Computed properties of TaMoPt8 (Cmmm)

TaMoPt8 was modelled from TaAu4 (I4/mmm) by replacing 50% of the Ta by Zr in an ordered pattern, then replacing Au by Pt, then replacing Zr by Mo.

r2SCAN: meta-GGA DFT (our DFT code), gave the structure
HSE06: hybrid DFT (our DFT code), relaxed for itself
PET-OMAD-S: machine-learned potential, relaxed for itself
optB88-vdW: plane-wave DFT (VASP), at the r2SCAN geometry

Computing times, on virtual CPUs of a shared AMD EPYC server
Method | k-points | One run
r2SCAN (our DFT code) | 8×8×8 | 2 min on 1 CPU
r2SCAN (VASP) | 8×8×8 | not given
optB88-vdW (VASP) | 8×8×8 | not given
rMS-RPBEl (VASP) | 8×8×8 | not given
SCAN (VASP) | 8×8×8 | not given
HSE06 (our DFT code) | 8×8×8 | 75 s on 16 CPUs
PET-OMAD-S | n/a | under 1 s on 1 CPU
One run is the wall time to compute the 10-atom cell from scratch, at fixed geometry with those k-points, plus any analysis of its bands, orbitals and charges, which differs between methods.

HSE06 tends to make a metal's bands too wide and its moments too large, so a GGA is often nearer to measurement. The density of states is a broadened average over interpolated bands, and can be 20% or more from the value at the Fermi level itself. A review of the runs doubts the density of states, as the average over energy may be far from the value at the Fermi level itself, and can even change the other way. A review of the runs doubts the density of states, as the k-mesh, or the interpolation on it, may be too coarse.

data_TaMoPt8
_symmetry_space_group_name_H-M 'Cmmm'
_symmetry_Int_Tables_number 65
_cell_length_a 3.916
_cell_length_b 20.142
_cell_length_c 3.916
_cell_angle_alpha 90
_cell_angle_beta 90
_cell_angle_gamma 90
loop_
_atom_site_label
_atom_site_fract_x
_atom_site_fract_y
_atom_site_fract_z
Mo1 0 0 0
Ta1 0 0.5 0.5
Pt1 0 0.1995 0
Pt2 0 0.2989 0.5
Pt3 0 0.4038 0
Pt4 0 0.0965 0.5

At 0 K, PET-OMAD-S finds no imaginary vibration in a supercell of 40 atoms.

Property | Method and value
Formation energy (eV/atom) | r2SCAN gives −0.315, HSE06 gives −0.357, PET-OMAD-S gives −0.298
Volume per atom (Å³) | r2SCAN gives 15.45, HSE06 gives 15.30, PET-OMAD-S gives 15.19
Bulk modulus (GPa) | PET-OMAD-S gives 264
Density of states at E_F (states/eV per atom) | r2SCAN gives 1.03, HSE06 gives 0.65, optB88-vdW gives 1.13

It has no band gap in r2SCAN, and the states at the Fermi level are mainly Pt d. It has none in HSE06 either. With 11×11×11 k-points in place of 8×8×8, r2SCAN gives a density of states at E_F of 0.94 states/eV per atom.